Relaxed structures: CaPb3

In CaPb3, every Ca atom was replaced by Na or Y. Each began in the structure of CaPb3, and the atoms and the lattice relaxed within its symmetry.

CaPb3 (Pm-3m), relaxed in RPBE (VASP):
{"group": "Pm-3m", "cell": {"a": 5.03}, "sites": [["Ca", "1a", 0, 0, 0], ["Pb", "3c", 0, 0.5, 0.5]]}

CaPb3 (Pm-3m), relaxed in vdW-DF-cx (SIESTA):
{"group": "Pm-3m", "cell": {"a": 4.904}, "sites": [["Ca", "1a", 0, 0, 0], ["Pb", "3c", 0, 0.5, 0.5]]}

NaPb3 (Pm-3m), relaxed in PBEsol (GPAW):
{"group": "Pm-3m", "cell": {"a": 4.841}, "sites": [["Na", "1a", 0, 0, 0], ["Pb", "3c", 0, 0.5, 0.5]]}

NaPb3 (Pm-3m), relaxed in vdW-DF-cx (SIESTA):
{"group": "Pm-3m", "cell": {"a": 4.896}, "sites": [["Na", "1a", 0, 0, 0], ["Pb", "3c", 0, 0.5, 0.5]]}

YPb3 (Pm-3m), relaxed in PBEsol (GPAW):
{"group": "Pm-3m", "cell": {"a": 4.797}, "sites": [["Pb", "3c", 0, 0.5, 0.5], ["Y", "1a", 0, 0, 0]]}

YPb3 (Pm-3m), relaxed in RPBE (VASP):
{"group": "Pm-3m", "cell": {"a": 4.953}, "sites": [["Pb", "3c", 0, 0.5, 0.5], ["Y", "1a", 0, 0, 0]]}

YPb3 (Pm-3m), relaxed in vdW-DF-cx (SIESTA):
{"group": "Pm-3m", "cell": {"a": 4.841}, "sites": [["Pb", "3c", 0, 0.5, 0.5], ["Y", "1a", 0, 0, 0]]}

YPb3 (Pm-3m), held on the lattice of CaPb3, relaxed in vdW-DF-cx (SIESTA):
{"group": "Pm-3m", "cell": {"a": 4.903}, "sites": [["Pb", "3c", 0, 0.5, 0.5], ["Y", "1a", 0, 0, 0]]}
